Relaxed structures: PtNiCu2Al6

Biaxial strain was applied to PtNiCu2Al6 in the (0001) plane. Positive strain is tensile. The atoms and the rest of the lattice relaxed, so that the only stress is the imposed one.

PtNiCu2Al6 (P3m1), relaxed in PBEsol (GPAW):
{"group": "P3m1", "cell": {"a": 4.139, "c": 9.93}, "sites": [["Al", "1a", 0, 0, 0.3117], ["Al", "1a", 0, 0, 0.8285], ["Al", "1b", "1/3", "2/3", 0.0164], ["Al", "1b", "1/3", "2/3", 0.5026], ["Al", "1c", "2/3", "1/3", 0.1721], ["Al", "1c", "2/3", "1/3", 0.68], ["Cu", "1c", "2/3", "1/3", 0.4175], ["Cu", "1c", "2/3", "1/3", 0.9266], ["Ni", "1a", 0, 0, 0.0707], ["Pt", "1a", 0, 0, 0.5739]]}

PtNiCu2Al6 (P3m1), -0.5% biaxial strain in the (0001) plane, relaxed in r2SCAN (VASP):
{"group": "P3m1", "cell": {"a": 4.115, "c": 9.939}, "sites": [["Al", "1a", 0, 0, 0.3121], ["Al", "1a", 0, 0, 0.8292], ["Al", "1b", "1/3", "2/3", 0.0161], ["Al", "1b", "1/3", "2/3", 0.5023], ["Al", "1c", "2/3", "1/3", 0.1715], ["Al", "1c", "2/3", "1/3", 0.6798], ["Cu", "1c", "2/3", "1/3", 0.4165], ["Cu", "1c", "2/3", "1/3", 0.926], ["Ni", "1a", 0, 0, 0.0715], ["Pt", "1a", 0, 0, 0.5751]]}

PtNiCu2Al6 (P3m1), -0.5% biaxial strain in the (0001) plane, relaxed in PBEsol (GPAW):
{"group": "P3m1", "cell": {"a": 4.119, "c": 9.952}, "sites": [["Al", "1a", 0, 0, 0.3119], ["Al", "1a", 0, 0, 0.8288], ["Al", "1b", "1/3", "2/3", 0.0162], ["Al", "1b", "1/3", "2/3", 0.5014], ["Al", "1c", "2/3", "1/3", 0.1721], ["Al", "1c", "2/3", "1/3", 0.6803], ["Cu", "1c", "2/3", "1/3", 0.4172], ["Cu", "1c", "2/3", "1/3", 0.9267], ["Ni", "1a", 0, 0, 0.071], ["Pt", "1a", 0, 0, 0.5744]]}

PtNiCu2Al6 (P3m1), +0.5% biaxial strain in the (0001) plane, relaxed in r2SCAN (VASP):
{"group": "P3m1", "cell": {"a": 4.157, "c": 9.898}, "sites": [["Al", "1a", 0, 0, 0.3117], ["Al", "1a", 0, 0, 0.8286], ["Al", "1b", "1/3", "2/3", 0.0164], ["Al", "1b", "1/3", "2/3", 0.5049], ["Al", "1c", "2/3", "1/3", 0.1715], ["Al", "1c", "2/3", "1/3", 0.6791], ["Cu", "1c", "2/3", "1/3", 0.4172], ["Cu", "1c", "2/3", "1/3", 0.9258], ["Ni", "1a", 0, 0, 0.0708], ["Pt", "1a", 0, 0, 0.5739]]}

PtNiCu2Al6 (P3m1), +0.5% biaxial strain in the (0001) plane, relaxed in PBEsol (GPAW):
{"group": "P3m1", "cell": {"a": 4.16, "c": 9.908}, "sites": [["Al", "1a", 0, 0, 0.3116], ["Al", "1a", 0, 0, 0.8283], ["Al", "1b", "1/3", "2/3", 0.0165], ["Al", "1b", "1/3", "2/3", 0.5037], ["Al", "1c", "2/3", "1/3", 0.1722], ["Al", "1c", "2/3", "1/3", 0.6797], ["Cu", "1c", "2/3", "1/3", 0.4179], ["Cu", "1c", "2/3", "1/3", 0.9266], ["Ni", "1a", 0, 0, 0.0703], ["Pt", "1a", 0, 0, 0.5733]]}

PtNiCu2Al6 (P3m1), +1% biaxial strain in the (0001) plane, relaxed in r2SCAN (VASP):
{"group": "P3m1", "cell": {"a": 4.177, "c": 9.879}, "sites": [["Al", "1a", 0, 0, 0.3115], ["Al", "1a", 0, 0, 0.8284], ["Al", "1b", "1/3", "2/3", 0.0165], ["Al", "1b", "1/3", "2/3", 0.5061], ["Al", "1c", "2/3", "1/3", 0.1715], ["Al", "1c", "2/3", "1/3", 0.6788], ["Cu", "1c", "2/3", "1/3", 0.4175], ["Cu", "1c", "2/3", "1/3", 0.9258], ["Ni", "1a", 0, 0, 0.0705], ["Pt", "1a", 0, 0, 0.5733]]}

PtNiCu2Al6 (P3m1), +1% biaxial strain in the (0001) plane, relaxed in PBEsol (GPAW):
{"group": "P3m1", "cell": {"a": 4.181, "c": 9.887}, "sites": [["Al", "1a", 0, 0, 0.3114], ["Al", "1a", 0, 0, 0.828], ["Al", "1b", "1/3", "2/3", 0.0167], ["Al", "1b", "1/3", "2/3", 0.5049], ["Al", "1c", "2/3", "1/3", 0.1722], ["Al", "1c", "2/3", "1/3", 0.6793], ["Cu", "1c", "2/3", "1/3", 0.4183], ["Cu", "1c", "2/3", "1/3", 0.9265], ["Ni", "1a", 0, 0, 0.07], ["Pt", "1a", 0, 0, 0.5727]]}

PtNiCu2Al6 (P3m1), +1% biaxial strain in the (0001) plane, other dimensions held, relaxed in r2SCAN (VASP):
{"group": "P3m1", "cell": {"a": 4.177, "c": 9.918}, "sites": [["Al", "1a", 0, 0, 0.3116], ["Al", "1a", 0, 0, 0.8284], ["Al", "1b", "1/3", "2/3", 0.0165], ["Al", "1b", "1/3", "2/3", 0.5062], ["Al", "1c", "2/3", "1/3", 0.1714], ["Al", "1c", "2/3", "1/3", 0.6788], ["Cu", "1c", "2/3", "1/3", 0.4172], ["Cu", "1c", "2/3", "1/3", 0.9257], ["Ni", "1a", 0, 0, 0.0706], ["Pt", "1a", 0, 0, 0.5735]]}

PtNiCu2Al6 (P3m1), +1% biaxial strain in the (0001) plane, other dimensions held, relaxed in PBEsol (GPAW):
{"group": "P3m1", "cell": {"a": 4.181, "c": 9.93}, "sites": [["Al", "1a", 0, 0, 0.3115], ["Al", "1a", 0, 0, 0.828], ["Al", "1b", "1/3", "2/3", 0.0167], ["Al", "1b", "1/3", "2/3", 0.505], ["Al", "1c", "2/3", "1/3", 0.1721], ["Al", "1c", "2/3", "1/3", 0.6793], ["Cu", "1c", "2/3", "1/3", 0.418], ["Cu", "1c", "2/3", "1/3", 0.9264], ["Ni", "1a", 0, 0, 0.0701], ["Pt", "1a", 0, 0, 0.5729]]}
